Crystal record: K5AuSb2 (R-3m)

The starting structure is that of K5CuSb2 (R-3m), with Cu replaced by Au.

How was it computed?
PBE: plane-wave DFT (Quantum ESPRESSO), gave the structure
PET-OMat-S: machine-learned potential, relaxed for itself

Computing times, on virtual CPUs of a shared server
Method | k-points | One run
PBE (Quantum ESPRESSO) | 5×5×5 | 2.5 min on 6 CPUs
PET-OMat-S | n/a | under 1 s on 1 CPU
One run is the wall time to compute the 8-atom cell from scratch, at fixed geometry with those k-points, plus any analysis of its bands, orbitals and charges, which differs between methods.

Where are the atoms?
The crystal is trigonal (R-3m). Its primitive cell in extended XYZ format, in Å:
8
Lattice="-2.9867 5.1731 0 2.9867 5.1731 0 -2.9867 -1.7244 -9.6756" pbc="T T T"
K -2.987 1.724 -4.838
K -2.987 1.724 -8.655
K 0 6.898 -1.02
K 0 3.449 -3.357
K -2.987 5.173 -6.319
Sb 0 3.449 -6.998
Sb -2.987 5.173 -2.677
Au 0 0 0

What does the calculation predict?
Band gap (eV): PBE gives 0.85
Formation energy (eV/atom): PBE gives −0.480, PET-OMat-S gives −0.482
Volume per atom (Å³): PBE gives 37.37, PET-OMat-S gives 37.99
Bulk modulus (GPa): PBE gives 17, PET-OMat-S gives 16
Harmonic-mean electron mass (m_e): PBE gives 0.194
Shear modulus (GPa): PBE gives 6, PET-OMat-S gives 7
Highest TO phonon at Γ (cm⁻¹): PBE gives 160, PET-OMat-S gives 158

In PBE the gap is indirect; the valence edge is mainly Sb p; the conduction edge is mainly K s and Sb s.

What is known of its stability?
At 0 K, PBE finds no imaginary vibration at the zone centre.